Relaxed structures: CoNiSi4

One point defect at a time was put into CoNiSi4: Co-on-Si antisite (10-fold site); Co vacancy; Ni vacancy. The perfect cell has 24 atoms. Its lattice was held, and the atoms relaxed.

A neutral Co-on-Si antisite (10-fold site) in CoNiSi4 (R-3m), 24-atom cell, relaxed in LDA (VASP):
{"group": "R3m", "cell": {"a": 7.499, "c": 18.411}, "sites": [["Co", "3a", 0, 0, 0.5006], ["Co", "3a", 0, 0, 0.8745], ["Co", "9b", 0.1675, 0.335, 0.8327], ["Ni", "3a", 0, 0, 0.002], ["Ni", "9b", 0.0003, 0.5002, 0.9998], ["Si", "3a", 0, 0, 0.1272], ["Si", "3a", 0, 0, 0.3768], ["Si", "3a", 0, 0, 0.6231], ["Si", "9b", 0.0001, 0.5, 0.8732], ["Si", "9b", 0.0008, 0.5004, 0.3766], ["Si", "9b", 0.007, 0.5035, 0.6219], ["Si", "9b", 0.1686, 0.3371, 0.4611]]}

A neutral Co vacancy in CoNiSi4 (R-3m), 24-atom cell, relaxed in LDA (VASP):
{"group": "R-3m", "cell": {"a": 7.499, "c": 18.411}, "sites": [["Co", "9e", 0, 0.5, 0], ["Ni", "3b", 0, 0, 0.5], ["Ni", "9d", 0, 0.5, 0.5], ["Si", "6c", 0, 0, 0.1167], ["Si", "6c", 0, 0, 0.3741], ["Si", "18h", 0.0005, 0.5002, 0.1236], ["Si", "18h", 0.0027, 0.5014, 0.6269]]}

A neutral Ni vacancy in CoNiSi4 (R-3m), 24-atom cell, relaxed in LDA (VASP):
{"group": "R-3m", "cell": {"a": 7.499, "c": 18.411}, "sites": [["Co", "3b", 0, 0, 0.5], ["Co", "9d", 0, 0.5, 0.5], ["Ni", "9e", 0, 0.5, 0], ["Si", "6c", 0, 0, 0.1265], ["Si", "6c", 0, 0, 0.3769], ["Si", "18h", 0.0005, 0.5003, 0.1263], ["Si", "18h", 0.0113, 0.5056, 0.6245]]}
